Relaxed structures: ZrTi2N3

The amount of Mn in ZrTi2N3 was varied, by putting it in place of one Ti atom in cells of 30 and 12 atoms. In each cell the atoms and the lattice relaxed.

ZrTi2N3 (Immm), relaxed in r2SCAN (VASP):
{"group": "Immm", "cell": {"a": 3.088, "b": 4.382, "c": 9.275}, "sites": [["N", "2d", 0, 0.5, 0], ["N", "4j", 0, 0.5, 0.3254], ["Ti", "4i", 0, 0, 0.3294], ["Zr", "2a", 0, 0, 0]]}

Mn substituting for Ti in ZrTi2N3 (Immm), 10% Mn, spin-polarized, relaxed in r2SCAN (VASP):
30
Lattice="4.6363 2.1896 -4.6487 4.6363 2.1896 4.6487 6.1892 -4.3952 0" pbc="T T T"
N 7.677 -0.006 -4.598
N 9.284 -2.197 -3.03
Ti 6.174 0.017 -3.044
Ti 9.277 -0.01 -3.048
N 6.182 2.188 -3.029
Ti 7.727 -2.179 -1.614
Ti 10.828 -2.148 -1.587
N 7.735 -0.025 -1.609
N 10.819 0.006 -1.609
N 4.616 0.053 -1.64
Ti 7.726 2.129 -1.587
N 9.286 -2.204 -0.004
Zr 3.093 -0.001 -0.014
Zr 6.159 -0.015 -0.029
Zr 9.277 -0.01 0.032
Zr 12.395 -0.004 -0.029
N 6.182 2.188 -0.002
N 9.268 2.185 -0.004
N 6.241 -2.203 0.051
Ti 7.744 -2.225 1.604
N 4.634 -0.012 1.619
N 7.693 -0.006 1.6
N 10.861 -0.013 1.6
Ti 4.644 2.172 1.59
Ti 7.721 2.204 1.59
N 9.302 -2.261 3.009
Ti 6.191 -0.03 3.035
N 6.182 2.188 3.021
Mn 9.277 -0.01 3.091
Zr 4.636 2.188 4.635

Mn substituting for Ti in ZrTi2N3 (Immm), 10% Mn, spin-polarized, relaxed in PBEsol (VASP):
30
Lattice="4.5924 2.1734 -4.6056 4.5924 2.1734 4.6056 6.131 -4.3633 0" pbc="T T T"
N 7.617 -0.006 -4.56
N 9.197 -2.181 -2.993
Ti 6.103 0.004 -3.018
Ti 9.189 -0.01 -3.038
N 6.124 2.172 -2.995
Ti 7.65 -2.165 -1.581
Ti 10.727 -2.135 -1.562
N 7.66 -0.023 -1.604
N 10.719 0.003 -1.604
N 4.575 0.052 -1.625
Ti 7.652 2.115 -1.562
N 6.17 -2.187 0.045
N 9.195 -2.191 0.001
Zr 3.067 -0.011 -0.014
Zr 6.1 -0.021 -0.026
Zr 9.189 -0.01 0.028
Zr 12.279 0.001 -0.026
N 6.124 2.172 -0.003
N 9.184 2.171 0.001
Ti 7.684 -2.197 1.588
N 4.59 -0.012 1.613
N 7.631 -0.007 1.605
N 10.748 -0.013 1.605
Ti 4.595 2.164 1.566
Ti 7.653 2.179 1.566
N 9.211 -2.245 2.98
Ti 6.137 -0.028 3.025
Mn 9.189 -0.01 3.014
N 6.124 2.172 2.986
Zr 10.72 -2.182 4.591

Mn substituting for Ti in ZrTi2N3 (Immm), 25% Mn, spin-polarized, relaxed in r2SCAN (VASP):
12
Lattice="-1.5514 -2.2025 4.6529 1.5514 2.2025 4.6529 -3.1056 4.4069 0" pbc="T T T"
Ti -1.553 2.203 1.596
Ti 0 0 3.046
N -3.09 2.242 3.025
N -0.016 2.164 3.025
N -1.504 -0.004 4.694
Zr -1.553 2.203 4.658
N -1.602 4.411 4.694
Ti 0 0 6.248
N -3.145 2.211 6.251
N 0.039 2.196 6.251
Mn -1.553 2.203 7.743
Zr 0 0 9.256

Mn substituting for Ti in ZrTi2N3 (Immm), 25% Mn, spin-polarized, relaxed in PBEsol (VASP):
12
Lattice="-1.5316 -2.1876 4.5994 1.5316 2.1876 4.5994 -3.0609 4.3734 0" pbc="T T T"
Ti -1.53 2.187 1.564
Ti 0 0 3.024
N -0.009 2.146 2.984
N -3.052 2.227 2.984
N -1.504 -0.003 4.63
Zr -1.53 2.187 4.602
N -1.557 4.377 4.63
Ti 0 0 6.18
N -3.08 2.192 6.207
N 0.019 2.182 6.207
Mn -1.53 2.187 7.624
Zr 0 0 9.157
